Relaxed structures: Hf2PtSe3Te3

A uniaxial stress strained Hf2PtSe3Te3 along [100]. Positive strain is tensile. Indices refer to the conventional cell of the ordered crystal (Cm). The atoms and the rest of the lattice relaxed, so that the only stress is the imposed one.

Hf2PtSe3Te3 (Cm), relaxed in HSE06+D3 (VASP):
{"group": "Cm", "cell": {"a": 14.642, "b": 3.849, "c": 8.909, "beta": 107.73}, "sites": [["Hf", "2a", 0.3257, 0, 0.6453], ["Hf", "2a", 0.4985, 0.5, 0.9865], ["Pt", "2a", 0.1733, 0.5, 0.3464], ["Se", "2a", 0.0195, 0.5, 0.7944], ["Se", "2a", 0.3567, 0.5, 0.4692], ["Se", "2a", 0.4968, 0, 0.1968], ["Te", "2a", 0.1276, 0, 0.5246], ["Te", "2a", 0.2031, 0, 0.1579], ["Te", "2a", 0.2987, 0.5, 0.879]]}

Hf2PtSe3Te3 (Cm), relaxed in rev-vdW-DF2 (VASP):
{"group": "Cm", "cell": {"a": 14.545, "b": 3.868, "c": 8.8, "beta": 107.21}, "sites": [["Hf", "2a", 0.0032, 0, 0.017], ["Hf", "2a", 0.1765, 0.5, 0.3611], ["Pt", "2a", 0.3241, 0, 0.6463], ["Se", "2a", 0.0045, 0.5, 0.8015], ["Se", "2a", 0.1377, 0, 0.5337], ["Se", "2a", 0.4787, 0, 0.21], ["Te", "2a", 0.2038, 0, 0.1194], ["Te", "2a", 0.2959, 0.5, 0.844], ["Te", "2a", 0.3757, 0.5, 0.4669]]}

Hf2PtSe3Te3 (Cm), -0.8% uniaxial strain along [100], relaxed in HSE06+D3 (VASP):
{"group": "Cm", "cell": {"a": 14.523, "b": 3.85, "c": 8.92, "beta": 107.49}, "sites": [["Hf", "2a", 0.0014, 0, 0.0132], ["Hf", "2a", 0.174, 0.5, 0.3545], ["Pt", "2a", 0.3268, 0, 0.6538], ["Se", "2a", 0.0042, 0.5, 0.8039], ["Se", "2a", 0.1424, 0, 0.5302], ["Se", "2a", 0.4795, 0, 0.2047], ["Te", "2a", 0.2025, 0, 0.1221], ["Te", "2a", 0.2958, 0.5, 0.8413], ["Te", "2a", 0.3734, 0.5, 0.4763]]}

Hf2PtSe3Te3 (Cm), -0.8% uniaxial strain along [100], relaxed in rev-vdW-DF2 (VASP):
{"group": "Cm", "cell": {"a": 14.428, "b": 3.869, "c": 8.816, "beta": 106.94}, "sites": [["Hf", "2a", 0.003, 0, 0.0166], ["Hf", "2a", 0.1762, 0.5, 0.3607], ["Pt", "2a", 0.3244, 0, 0.6467], ["Se", "2a", 0.0055, 0.5, 0.8023], ["Se", "2a", 0.1368, 0, 0.5331], ["Se", "2a", 0.4777, 0, 0.209], ["Te", "2a", 0.2049, 0, 0.1205], ["Te", "2a", 0.2947, 0.5, 0.8432], ["Te", "2a", 0.3767, 0.5, 0.4679]]}

Hf2PtSe3Te3 (Cm), -0.8% uniaxial strain along [100], relaxed in r2SCAN+D3(BJ) (VASP):
{"group": "Cm", "cell": {"a": 14.439, "b": 3.866, "c": 8.977, "beta": 107.1}, "sites": [["Hf", "2a", 0.0003, 0, 0.0096], ["Hf", "2a", 0.1718, 0.5, 0.3525], ["Pt", "2a", 0.328, 0, 0.6562], ["Se", "2a", 0.0075, 0.5, 0.805], ["Se", "2a", 0.1423, 0, 0.5298], ["Se", "2a", 0.4787, 0, 0.2018], ["Te", "2a", 0.2032, 0, 0.1246], ["Te", "2a", 0.2945, 0.5, 0.8431], ["Te", "2a", 0.3735, 0.5, 0.4773]]}

Hf2PtSe3Te3 (Cm), +0.8% uniaxial strain along [100], relaxed in HSE06+D3 (VASP):
{"group": "Cm", "cell": {"a": 14.757, "b": 3.849, "c": 8.898, "beta": 107.93}, "sites": [["Hf", "2a", 0.3257, 0, 0.6455], ["Hf", "2a", 0.4985, 0.5, 0.9866], ["Pt", "2a", 0.1733, 0.5, 0.3462], ["Se", "2a", 0.0184, 0.5, 0.7935], ["Se", "2a", 0.3555, 0.5, 0.4685], ["Se", "2a", 0.4976, 0, 0.1974], ["Te", "2a", 0.1288, 0, 0.5251], ["Te", "2a", 0.2021, 0, 0.157], ["Te", "2a", 0.2999, 0.5, 0.8801]]}

Hf2PtSe3Te3 (Cm), +0.8% uniaxial strain along [100], relaxed in rev-vdW-DF2 (VASP):
{"group": "Cm", "cell": {"a": 14.661, "b": 3.867, "c": 8.783, "beta": 107.43}, "sites": [["Hf", "2a", 0.0034, 0, 0.0174], ["Hf", "2a", 0.1767, 0.5, 0.3612], ["Pt", "2a", 0.324, 0, 0.6462], ["Se", "2a", 0.0035, 0.5, 0.8008], ["Se", "2a", 0.1386, 0, 0.5343], ["Se", "2a", 0.4796, 0, 0.2111], ["Te", "2a", 0.2026, 0, 0.1181], ["Te", "2a", 0.297, 0.5, 0.8449], ["Te", "2a", 0.3746, 0.5, 0.466]]}

Hf2PtSe3Te3 (Cm), +0.8% uniaxial strain along [100], relaxed in r2SCAN+D3(BJ) (VASP):
{"group": "Cm", "cell": {"a": 14.672, "b": 3.864, "c": 8.942, "beta": 107.5}, "sites": [["Hf", "2a", 0.0006, 0, 0.0107], ["Hf", "2a", 0.1726, 0.5, 0.3533], ["Pt", "2a", 0.3277, 0, 0.6554], ["Se", "2a", 0.0052, 0.5, 0.8035], ["Se", "2a", 0.1439, 0, 0.5312], ["Se", "2a", 0.4807, 0, 0.2041], ["Te", "2a", 0.2009, 0, 0.1221], ["Te", "2a", 0.2968, 0.5, 0.8447], ["Te", "2a", 0.3716, 0.5, 0.4751]]}

Hf2PtSe3Te3 (Cm), +1.6% uniaxial strain along [100], relaxed in HSE06+D3 (VASP):
{"group": "Cm", "cell": {"a": 14.874, "b": 3.849, "c": 8.871, "beta": 108.05}, "sites": [["Hf", "2a", 0.3255, 0, 0.6451], ["Hf", "2a", 0.4983, 0.5, 0.986], ["Pt", "2a", 0.1735, 0.5, 0.3466], ["Se", "2a", 0.0174, 0.5, 0.7922], ["Se", "2a", 0.3547, 0.5, 0.4673], ["Se", "2a", 0.4988, 0, 0.1986], ["Te", "2a", 0.1299, 0, 0.5268], ["Te", "2a", 0.2008, 0, 0.1558], ["Te", "2a", 0.3011, 0.5, 0.8816]]}

Hf2PtSe3Te3 (Cm), +1.6% uniaxial strain along [100], relaxed in rev-vdW-DF2 (VASP):
{"group": "Cm", "cell": {"a": 14.777, "b": 3.866, "c": 8.766, "beta": 107.61}, "sites": [["Hf", "2a", 0.3231, 0, 0.6388], ["Hf", "2a", 0.4964, 0.5, 0.9819], ["Pt", "2a", 0.1762, 0.5, 0.354], ["Se", "2a", 0.0194, 0.5, 0.7877], ["Se", "2a", 0.3604, 0.5, 0.465], ["Se", "2a", 0.4977, 0, 0.2], ["Te", "2a", 0.1265, 0, 0.535], ["Te", "2a", 0.2018, 0, 0.1542], ["Te", "2a", 0.2986, 0.5, 0.8834]]}

Hf2PtSe3Te3 (Cm), +1.6% uniaxial strain along [100], relaxed in r2SCAN+D3(BJ) (VASP):
{"group": "Cm", "cell": {"a": 14.788, "b": 3.864, "c": 8.917, "beta": 107.69}, "sites": [["Hf", "2a", 0.327, 0, 0.6461], ["Hf", "2a", 0.4992, 0.5, 0.9887], ["Pt", "2a", 0.1726, 0.5, 0.3451], ["Se", "2a", 0.0182, 0.5, 0.7945], ["Se", "2a", 0.3554, 0.5, 0.4679], ["Se", "2a", 0.496, 0, 0.1974], ["Te", "2a", 0.1294, 0, 0.5264], ["Te", "2a", 0.202, 0, 0.1545], ["Te", "2a", 0.3003, 0.5, 0.8793]]}

Hf2PtSe3Te3 (Cm), +1.6% uniaxial strain along [100], other dimensions held, relaxed in HSE06+D3 (VASP):
{"group": "Cm", "cell": {"a": 14.874, "b": 3.849, "c": 8.93, "beta": 108.0}, "sites": [["Hf", "2a", 0.3261, 0, 0.6463], ["Hf", "2a", 0.4986, 0.5, 0.9867], ["Pt", "2a", 0.1731, 0.5, 0.3454], ["Se", "2a", 0.0174, 0.5, 0.7935], ["Se", "2a", 0.3541, 0.5, 0.4683], ["Se", "2a", 0.4985, 0, 0.1975], ["Te", "2a", 0.1302, 0, 0.5251], ["Te", "2a", 0.2009, 0, 0.1565], ["Te", "2a", 0.3012, 0.5, 0.8807]]}

Hf2PtSe3Te3 (Cm), +1.6% uniaxial strain along [100], other dimensions held, relaxed in rev-vdW-DF2 (VASP):
{"group": "Cm", "cell": {"a": 14.777, "b": 3.868, "c": 8.812, "beta": 107.47}, "sites": [["Hf", "2a", 0.3234, 0, 0.6395], ["Hf", "2a", 0.4967, 0.5, 0.9824], ["Pt", "2a", 0.1759, 0.5, 0.3532], ["Se", "2a", 0.0192, 0.5, 0.7885], ["Se", "2a", 0.36, 0.5, 0.4657], ["Se", "2a", 0.4977, 0, 0.1993], ["Te", "2a", 0.1266, 0, 0.534], ["Te", "2a", 0.2018, 0, 0.1547], ["Te", "2a", 0.2987, 0.5, 0.8826]]}

Hf2PtSe3Te3 (Cm), +1.6% uniaxial strain along [100], other dimensions held, relaxed in r2SCAN+D3(BJ) (VASP):
{"group": "Cm", "cell": {"a": 14.788, "b": 3.865, "c": 8.972, "beta": 107.57}, "sites": [["Hf", "2a", 0.0006, 0, 0.0109], ["Hf", "2a", 0.1724, 0.5, 0.3525], ["Pt", "2a", 0.3278, 0, 0.6559], ["Se", "2a", 0.0041, 0.5, 0.8036], ["Se", "2a", 0.1453, 0, 0.5311], ["Se", "2a", 0.4818, 0, 0.2045], ["Te", "2a", 0.1997, 0, 0.1214], ["Te", "2a", 0.298, 0.5, 0.845], ["Te", "2a", 0.3703, 0.5, 0.4751]]}
